Relaxed structures: TlInS2

Films of TlInS2 with (11-20) faces were cut to different thicknesses. Each has the bulk's composition, and bare surfaces. The in-plane lattice was held at the bulk's, and all atoms relaxed.

The (11-20) surface of TlInS2 (P63/mmc), 3.8 Å film, relaxed in PBEsol (GPAW):
16
Lattice="14.6392 0 0 0 6.6265 0 0 0 14.9129" pbc="T T F"
S 1.514 1.636 6.378
S 5.806 1.636 6.378
S 8.833 4.99 6.378
S 13.125 4.99 6.378
Tl 10.979 0.609 6.453
Tl 3.66 6.018 6.453
In 0 3.313 7.434
In 7.32 3.313 7.434
In 0 0 7.479
In 7.32 0 7.479
S 8.833 1.677 8.535
S 13.125 1.677 8.535
Tl 3.66 2.705 8.459
Tl 10.979 3.922 8.459
S 1.514 4.949 8.535
S 5.806 4.949 8.535

The (11-20) surface of TlInS2 (P63/mmc), 5.7 Å film, relaxed in PBEsol (GPAW):
24
Lattice="14.6392 0 0 0 6.6265 0 0 0 16.8258" pbc="T T F"
Tl 10.979 0.388 6.232
Tl 3.66 6.238 6.232
S 1.255 1.301 6.415
S 6.065 1.301 6.415
S 8.574 5.326 6.415
S 13.384 5.326 6.415
In 0 3.313 6.84
In 7.32 3.313 6.84
In 0 0 8.413
In 7.32 0 8.413
S 8.993 2.014 8.413
S 12.966 2.014 8.413
Tl 3.66 2.33 8.413
Tl 10.979 4.297 8.413
S 1.673 4.613 8.413
S 5.646 4.613 8.413
In 0 3.313 9.986
In 7.32 3.313 9.986
S 1.255 1.301 10.411
S 6.065 1.301 10.411
S 8.574 5.326 10.411
S 13.384 5.326 10.411
Tl 10.979 0.388 10.594
Tl 3.66 6.238 10.594

The (11-20) surface of TlInS2 (P63/mmc), 7.7 Å film, relaxed in PBEsol (GPAW):
32
Lattice="14.6392 0 0 0 6.6265 0 0 0 18.7387" pbc="T T F"
S 1.432 1.623 6.13
S 5.887 1.623 6.13
S 8.752 5.003 6.13
S 13.207 5.003 6.13
Tl 10.979 0.608 6.209
Tl 3.66 6.019 6.209
In 0 0 7.336
In 7.32 0 7.336
In 0 3.313 7.258
In 7.32 3.313 7.258
Tl 3.66 2.597 8.163
Tl 10.979 4.029 8.163
S 8.879 1.669 8.341
S 13.08 1.669 8.341
S 1.56 4.958 8.341
S 5.76 4.958 8.341
S 1.56 1.644 10.398
S 5.76 1.644 10.398
S 8.879 4.982 10.398
S 13.08 4.982 10.398
Tl 10.979 0.716 10.576
Tl 3.66 5.91 10.576
In 0 3.313 11.403
In 7.32 3.313 11.403
In 0 0 11.481
In 7.32 0 11.481
Tl 3.66 2.706 12.53
Tl 10.979 3.921 12.53
S 8.752 1.69 12.609
S 13.207 1.69 12.609
S 1.432 4.936 12.609
S 5.887 4.936 12.609

The (11-20) surface of TlInS2 (P63/mmc), 9.6 Å film, relaxed in PBEsol (GPAW):
40
Lattice="14.6392 0 0 0 6.6265 0 0 0 20.6516" pbc="T T F"
Tl 10.979 0.515 6.299
Tl 3.66 6.111 6.299
S 1.297 1.311 6.389
S 6.023 1.311 6.389
S 8.616 5.316 6.389
S 13.342 5.316 6.389
In 0 3.313 6.911
In 7.32 3.313 6.911
In 0 0 8.27
In 7.32 0 8.27
S 8.931 2.071 8.429
S 13.028 2.071 8.429
Tl 3.66 2.276 8.36
Tl 10.979 4.35 8.36
S 1.611 4.555 8.429
S 5.708 4.555 8.429
Tl 10.979 0.831 10.326
S 1.326 1.189 10.326
S 5.994 1.189 10.326
In 0 3.313 10.326
In 7.32 3.313 10.326
S 8.645 5.437 10.326
S 13.314 5.437 10.326
Tl 3.66 5.795 10.326
S 8.931 2.071 12.223
S 13.028 2.071 12.223
S 1.611 4.555 12.223
S 5.708 4.555 12.223
Tl 3.66 2.276 12.292
Tl 10.979 4.35 12.292
In 0 0 12.382
In 7.32 0 12.382
In 0 3.313 13.741
In 7.32 3.313 13.741
S 1.297 1.311 14.263
S 6.023 1.311 14.263
S 8.616 5.316 14.263
S 13.342 5.316 14.263
Tl 10.979 0.515 14.352
Tl 3.66 6.111 14.352
